Computed properties of Li3Cu2Cl5 (C2/m)

Li3Cu2Cl5 was modelled from Ag3Cu2Cl5 (C2/m; itself made from AgCl by substitution) by replacing Ag by Li.

We optimised the atoms and lattice with plane-wave PBEsol in VASP, keeping the symmetry. For comparison we relaxed it with the machine-learned potential MACE-MPA-0.

Computing times, on virtual CPUs of a shared server
Method | k-points | One run
PBEsol (VASP) | 7×7×7 | 3.1 min on 4 CPUs
MACE-MPA-0 | n/a | under 1 s on 1 CPU
One run is the wall time to compute the 10-atom cell from scratch, at fixed geometry with those k-points, plus any analysis of its bands, orbitals and charges, which differs between methods.

In PBEsol, the valence edge lies off the points of symmetry and was only roughly located, which at times puts the hole mass 10% or more off.

Property | Method and value
Band gap (eV) | PBEsol gives 1.61
Formation energy (eV/atom) | PBEsol gives −1.240, MACE-MPA-0 gives −1.313
Volume per atom (Å³) | PBEsol gives 19.10, MACE-MPA-0 gives 21.00
Bulk modulus (GPa) | MACE-MPA-0 gives 18
Harmonic-mean electron mass (m_e) | PBEsol gives 0.516
Harmonic-mean hole mass (m_e) | PBEsol gives 2.47
Shear modulus (GPa) | MACE-MPA-0 gives 9

In PBEsol the gap is nearly direct; the valence edge is mainly Cu d. Local-orbital PBE in the program SIESTA disagrees on the harmonic-mean hole mass, giving 3.49 m_e. mBJ in the program VASP has no result, as it failed a test of convergence.

At 0 K, local-orbital PBE in the program SIESTA finds no imaginary vibration at the zone centre, though MACE-MPA-0 finds a vibration that is very soft or unstable.

The crystal is monoclinic (C2/m). Its primitive cell in fractional coordinates:
a, b, c = 3.954, 7.912, 6.726 Å; α, β, γ = 75.38°, 107.09°, 104.47°
Cl 0.2817 0.6889 0.8746
Cl 0.9351 0.1137 0.7564
Cl 0.0649 0.8863 0.2436
Cl 0.7183 0.3111 0.1254
Cl 0.5 0.5 0.5
Cu 0.0974 0.6676 0.5272
Cu 0.9026 0.3324 0.4728
Li 0.8603 0.6376 0.083
Li 0.5 0 0
Li 0.1397 0.3624 0.917

Cu has 4 Cl at 2.22 to 2.38 Å.